Relaxed structures: GaPO4

Films of GaPO4 with (100) faces were cut to different thicknesses. Each has the bulk's composition, and bare surfaces. The in-plane lattice was held at the bulk's, and all atoms relaxed.

The (100) surface of GaPO4 (I-4), 7.5 Å film, relaxed in PBE (VASP):
18
Lattice="4.9995 0 0 0 7.4916 0 0 0 20.193" pbc="T T F"
O 1.473 4.726 6.661
O 3.006 2.624 7.011
P 2.06 3.767 7.599
Ga 4.335 2.453 8.229
O 1.009 3.007 8.546
O 3.095 4.309 8.745
O 4.296 0.788 9.018
O 1.093 6.52 9.455
Ga 2.5 5.496 10.097
P 0 7.413 10.097
O 3.906 6.52 10.738
O 0.704 0.788 11.175
O 1.905 4.309 11.448
O 3.99 3.007 11.647
Ga 0.665 2.453 11.964
P 2.939 3.767 12.594
O 1.994 2.624 13.182
O 3.527 4.726 13.533

The (100) surface of GaPO4 (I-4), 10.0 Å film, relaxed in PBE (VASP):
24
Lattice="4.9995 0 0 0 7.4916 0 0 0 22.6885" pbc="T T F"
O 1.573 4.797 6.671
O 3.123 2.688 6.938
P 2.142 3.78 7.56
Ga 4.408 2.431 8.187
O 1.097 2.947 8.43
O 3.14 4.287 8.76
O 4.292 0.801 9.028
O 1.196 6.659 9.434
Ga 2.55 5.538 10.032
P 0.041 7.447 10.096
O 3.993 6.478 10.712
O 0.634 0.842 11.215
O 1.866 4.588 11.473
O 3.506 2.732 11.976
P 2.458 3.701 12.592
Ga 4.949 1.793 12.656
O 1.303 2.913 13.254
O 3.207 4.547 13.66
O 4.36 0.541 13.928
O 1.403 6.693 14.258
Ga 3.091 6.177 14.501
P 0.357 0.034 15.129
O 4.376 6.434 15.75
O 0.927 1.051 16.017
